Ir2Rh4Al3Ge3 (Pmmm)

Ir2Rh4Al3Ge3 was built from IrRh2Ga3 (P4/mmm) by making a 1 + 1 superlattice of Ga and Al (100) planes, then replacing Ga by Ge.

How was it computed?
We optimised the atoms and lattice with plane-wave r2SCAN in our DFT code, keeping the symmetry. We then ran the hybrid HSE03+SOC (our DFT code) on the result. For comparison we relaxed it with the hybrid HSE06 (our DFT code) and PBEsol (our DFT code).

Computing times, on virtual CPUs of a shared AMD EPYC server
Method | k-points | One run
r2SCAN (our DFT code) | 11×5×4 | 90 s on 1 CPU
PBEsol (our DFT code) | 11×5×4 | 57 s on 1 CPU
TASK (VASP) | 11×5×4 | not given
r2SCAN+SOC (our DFT code) | 11×5×4 | 89 s on 2 CPUs
HSE03+SOC (our DFT code) | 10×5×4 | 2.5 min on 16 CPUs
HSE06 (our DFT code) | 10×5×4 | 55 s on 8 CPUs
One run is the wall time to compute the 12-atom cell from scratch, at fixed geometry with those k-points, plus any analysis of its bands, orbitals and charges, which differs between methods.

HSE06 tends to make a metal's bands too wide and its moments too large, so a GGA is often nearer to measurement. HSE03+SOC tends to make a metal's bands too wide and its moments too large, so a GGA is often nearer to measurement. HSE03 is the screened hybrid HSE with about the range that was first printed for it, which is shorter than HSE06's. The density of states is a broadened average over interpolated bands, and can be 20% or more from the value at the Fermi level itself.

Where are the atoms?
The crystal is orthorhombic (Pmmm). Its primitive cell in extended XYZ format, in Å:
12
Lattice="2.893 0 0 0 5.7791 0 0 0 9.9031" pbc="T T T"
Al 1.447 4.334 4.952
Al 1.447 4.334 1.677
Al 1.447 4.334 8.226
Ge 1.447 1.445 4.952
Ge 1.447 1.445 1.667
Ge 1.447 1.445 8.236
Rh 0 0.002 3.326
Rh 0 2.888 3.326
Rh 0 0.002 6.577
Rh 0 2.888 6.577
Ir 0 5.769 0
Ir 0 2.9 0

What is known of its stability?
At 0 K, PBEsol finds no imaginary vibration at the zone centre.

What does the calculation predict?
Property | Method and value
Formation energy (eV/atom) | r2SCAN gives −0.615, HSE06 gives −0.795, PBEsol gives −0.628
Volume per atom (Å³) | r2SCAN gives 13.80, HSE06 gives 13.67, PBEsol gives 13.69
Bulk modulus (GPa) | PBEsol gives 217
Density of states within 0.4 eV of E_F (states/eV per atom) | r2SCAN gives 0.33, HSE06 gives 0.23, PBEsol gives 0.36, HSE03+SOC gives 0.26
Shear modulus (GPa) | PBEsol gives 73
Debye temperature from elasticity (K) | PBEsol gives 360
Highest phonon at Γ (cm⁻¹) | PBEsol gives 341

It has no band gap in r2SCAN. It has none in HSE03+SOC or HSE06 either.